Relaxed structures: TlSbTeO6

Biaxial strain was applied to TlSbTeO6 in the (0001) plane. Positive strain is tensile. The atoms and the rest of the lattice relaxed, so that the only stress is the imposed one.

TlSbTeO6 (P312), -2% biaxial strain in the (0001) plane, relaxed in r2SCAN:
{"group": "P312", "cell": {"a": 5.156, "c": 6.4}, "sites": [["O", "6l", 0.3817, 0.008, 0.6726], ["Sb", "1d", "1/3", "2/3", 0.5], ["Te", "1f", "2/3", "1/3", 0.5], ["Tl", "1a", 0, 0, 0]]}

TlSbTeO6 (P312), -2% biaxial strain in the (0001) plane, relaxed in PBEsol:
{"group": "P312", "cell": {"a": 5.176, "c": 6.323}, "sites": [["O", "6l", 0.3818, 0.0079, 0.6768], ["Sb", "1d", "1/3", "2/3", 0.5], ["Te", "1f", "2/3", "1/3", 0.5], ["Tl", "1a", 0, 0, 0]]}

TlSbTeO6 (P312), -1% biaxial strain in the (0001) plane, relaxed in r2SCAN:
{"group": "P312", "cell": {"a": 5.208, "c": 6.34}, "sites": [["O", "6l", 0.3848, 0.0081, 0.6738], ["Sb", "1d", "1/3", "2/3", 0.5], ["Te", "1f", "2/3", "1/3", 0.5], ["Tl", "1a", 0, 0, 0]]}

TlSbTeO6 (P312), -1% biaxial strain in the (0001) plane, relaxed in PBEsol:
{"group": "P312", "cell": {"a": 5.228, "c": 6.26}, "sites": [["O", "6l", 0.3849, 0.0079, 0.6782], ["Sb", "1d", "1/3", "2/3", 0.5], ["Te", "1f", "2/3", "1/3", 0.5], ["Tl", "1a", 0, 0, 0]]}

TlSbTeO6 (P312), +1% biaxial strain in the (0001) plane, relaxed in r2SCAN:
{"group": "P312", "cell": {"a": 5.313, "c": 6.215}, "sites": [["O", "6l", 0.3906, 0.0083, 0.6767], ["Sb", "1d", "1/3", "2/3", 0.5], ["Te", "1f", "2/3", "1/3", 0.5], ["Tl", "1a", 0, 0, 0]]}

TlSbTeO6 (P312), +1% biaxial strain in the (0001) plane, relaxed in PBEsol:
{"group": "P312", "cell": {"a": 5.334, "c": 6.13}, "sites": [["O", "6l", 0.3907, 0.0081, 0.6812], ["Sb", "1d", "1/3", "2/3", 0.5], ["Te", "1f", "2/3", "1/3", 0.5], ["Tl", "1a", 0, 0, 0]]}

TlSbTeO6 (P312), +2% biaxial strain in the (0001) plane, relaxed in r2SCAN:
{"group": "P312", "cell": {"a": 5.366, "c": 6.148}, "sites": [["O", "6l", 0.3933, 0.0085, 0.6784], ["Sb", "1d", "1/3", "2/3", 0.5], ["Te", "1f", "2/3", "1/3", 0.5], ["Tl", "1a", 0, 0, 0]]}

TlSbTeO6 (P312), +2% biaxial strain in the (0001) plane, relaxed in PBEsol:
{"group": "P312", "cell": {"a": 5.387, "c": 6.063}, "sites": [["O", "6l", 0.3932, 0.0083, 0.6829], ["Sb", "1d", "1/3", "2/3", 0.5], ["Te", "1f", "2/3", "1/3", 0.5], ["Tl", "1a", 0, 0, 0]]}

TlSbTeO6 (P312), +2% biaxial strain in the (0001) plane, other dimensions held, relaxed in r2SCAN:
{"group": "P312", "cell": {"a": 5.366, "c": 6.278}, "sites": [["O", "6l", 0.393, 0.0085, 0.6748], ["Sb", "1d", "1/3", "2/3", 0.5], ["Te", "1f", "2/3", "1/3", 0.5], ["Tl", "1a", 0, 0, 0]]}

TlSbTeO6 (P312), +2% biaxial strain in the (0001) plane, other dimensions held, relaxed in PBEsol:
{"group": "P312", "cell": {"a": 5.387, "c": 6.196}, "sites": [["O", "6l", 0.393, 0.0083, 0.6792], ["Sb", "1d", "1/3", "2/3", 0.5], ["Te", "1f", "2/3", "1/3", 0.5], ["Tl", "1a", 0, 0, 0]]}
